Computed properties of MoWAg2CuAl3 (P4mm)

MoWAg2CuAl3 was built from W2Ag2CuAl3 (P4mm; itself made from W2CuAl5 by substitution) by making a 1 + 1 superlattice of W and Mo (100) planes.

Method
Structure relaxed by r2SCAN in our DFT code. Relaxed separately: the hybrid HSE06 (our DFT code), PBEsol (our DFT code) and the machine-learned potential PET-MAD-S 1.6.

Computing times, on virtual CPUs of a shared AMD EPYC server
Method | k-points | One run
r2SCAN (our DFT code) | 10×10×5 | 78 s on 1 CPU
r2SCAN (VASP) | 10×10×5 | not given
PBEsol (our DFT code) | 10×10×5 | 61 s on 1 CPU
OFR2 (VASP) | 10×10×5 | not given
r2SCAN+rVV10 (VASP) | 10×10×5 | not given
HSE06 (our DFT code) | 10×10×5 | 76 s on 8 CPUs
PET-MAD-S 1.6 | n/a | under 1 s on 1 CPU
One run is the wall time to compute the 8-atom cell from scratch, at fixed geometry with those k-points, plus any analysis of its bands, orbitals and charges, which differs between methods.

HSE06 tends to make a metal's bands too wide and its moments too large, so a GGA is often nearer to measurement. The density of states is a broadened average over interpolated bands, and can be 20% or more from the value at the Fermi level itself. The k-mesh alone can make changes of about 3% in the density of states, so its trend here is hardly resolved. A review of the runs doubts the density of states, as the average over energy may be far from the value at the Fermi level itself, and can even change the other way.

Properties
Formation energy (eV/atom): r2SCAN gives 0.184, HSE06 gives 0.224, PBEsol gives 0.166, PET-MAD-S 1.6 gives 0.177
Volume per atom (Å³): r2SCAN gives 15.15, HSE06 gives 15.21, PBEsol gives 14.96, PET-MAD-S 1.6 gives 15.20
Bulk modulus (GPa): PET-MAD-S 1.6 gives 152
Density of states within 0.4 eV of E_F (states/eV per atom): r2SCAN gives 0.55, HSE06 gives 0.40, PBEsol gives 0.61

It has no band gap in r2SCAN, and the states at the Fermi level are mainly W d and Mo d. It has none in HSE06 either. The force field EAM disagrees on the bulk modulus, giving 96 GPa.

Stability
At 0 K, PET-MAD-S 1.6 finds no imaginary vibration in a supercell of 32 atoms. In r2SCAN it is unstable against its elements.

Structure
Tetragonal, P4mm (No. 99), with a = 3.800 Å, c = 8.394 Å
Al 2c (0, 1/2, 0.260), 1b (1/2, 1/2, 0.002)
Cu 1a (0, 0, 0.499)
Ag 2c (0, 1/2, 0.742)
Mo 1a (0, 0, 0.009)
W 1b (1/2, 1/2, 0.486)